Relaxed structures: Li2AgSn

Hydrostatic pressure was applied to Li2AgSn. The atoms and the lattice relaxed at each pressure.

Li2AgSn (F-43m), relaxed in PBEsol (GPAW):
{"group": "F-43m", "cell": {"a": 6.49}, "sites": [["Ag", "4d", 0.25, 0.25, 0.75], ["Li", "4b", 0, 0, 0.5], ["Li", "4c", 0.25, 0.25, 0.25], ["Sn", "4a", 0, 0, 0]]}

Li2AgSn (F-43m), relaxed in PBEsol+D3(BJ) (VASP):
{"group": "F-43m", "cell": {"a": 6.364}, "sites": [["Ag", "4d", 0.25, 0.25, 0.75], ["Li", "4b", 0, 0, 0.5], ["Li", "4c", 0.25, 0.25, 0.25], ["Sn", "4a", 0, 0, 0]]}

Li2AgSn (F-43m), at 5 GPa, relaxed in PBEsol (GPAW):
{"group": "F-43m", "cell": {"a": 6.327}, "sites": [["Ag", "4d", 0.25, 0.25, 0.75], ["Li", "4b", 0, 0, 0.5], ["Li", "4c", 0.25, 0.25, 0.25], ["Sn", "4a", 0, 0, 0]]}

Li2AgSn (F-43m), at 5 GPa, relaxed in PBEsol+D3(BJ) (VASP):
{"group": "F-43m", "cell": {"a": 6.224}, "sites": [["Ag", "4d", 0.25, 0.25, 0.75], ["Li", "4b", 0, 0, 0.5], ["Li", "4c", 0.25, 0.25, 0.25], ["Sn", "4a", 0, 0, 0]]}

Li2AgSn (F-43m), at 5 GPa, relaxed in TPSS (VASP):
{"group": "F-43m", "cell": {"a": 6.339}, "sites": [["Ag", "4d", 0.25, 0.25, 0.75], ["Li", "4b", 0, 0, 0.5], ["Li", "4c", 0.25, 0.25, 0.25], ["Sn", "4a", 0, 0, 0]]}

Li2AgSn (F-43m), at 10 GPa, relaxed in PBEsol (GPAW):
{"group": "F-43m", "cell": {"a": 6.209}, "sites": [["Ag", "4d", 0.25, 0.25, 0.75], ["Li", "4b", 0, 0, 0.5], ["Li", "4c", 0.25, 0.25, 0.25], ["Sn", "4a", 0, 0, 0]]}

Li2AgSn (F-43m), at 10 GPa, relaxed in PBEsol+D3(BJ) (VASP):
{"group": "F-43m", "cell": {"a": 6.119}, "sites": [["Ag", "4d", 0.25, 0.25, 0.75], ["Li", "4b", 0, 0, 0.5], ["Li", "4c", 0.25, 0.25, 0.25], ["Sn", "4a", 0, 0, 0]]}

Li2AgSn (F-43m), at 10 GPa, relaxed in TPSS (VASP):
{"group": "F-43m", "cell": {"a": 6.222}, "sites": [["Ag", "4d", 0.25, 0.25, 0.75], ["Li", "4b", 0, 0, 0.5], ["Li", "4c", 0.25, 0.25, 0.25], ["Sn", "4a", 0, 0, 0]]}

Li2AgSn (F-43m), at 20 GPa, relaxed in PBEsol (GPAW):
{"group": "F-43m", "cell": {"a": 6.037}, "sites": [["Ag", "4d", 0.25, 0.25, 0.75], ["Li", "4b", 0, 0, 0.5], ["Li", "4c", 0.25, 0.25, 0.25], ["Sn", "4a", 0, 0, 0]]}

Li2AgSn (F-43m), at 20 GPa, relaxed in PBEsol+D3(BJ) (VASP):
{"group": "F-43m", "cell": {"a": 5.962}, "sites": [["Ag", "4d", 0.25, 0.25, 0.75], ["Li", "4b", 0, 0, 0.5], ["Li", "4c", 0.25, 0.25, 0.25], ["Sn", "4a", 0, 0, 0]]}

Li2AgSn (F-43m), at 20 GPa, relaxed in TPSS (VASP):
{"group": "F-43m", "cell": {"a": 6.052}, "sites": [["Ag", "4d", 0.25, 0.25, 0.75], ["Li", "4b", 0, 0, 0.5], ["Li", "4c", 0.25, 0.25, 0.25], ["Sn", "4a", 0, 0, 0]]}
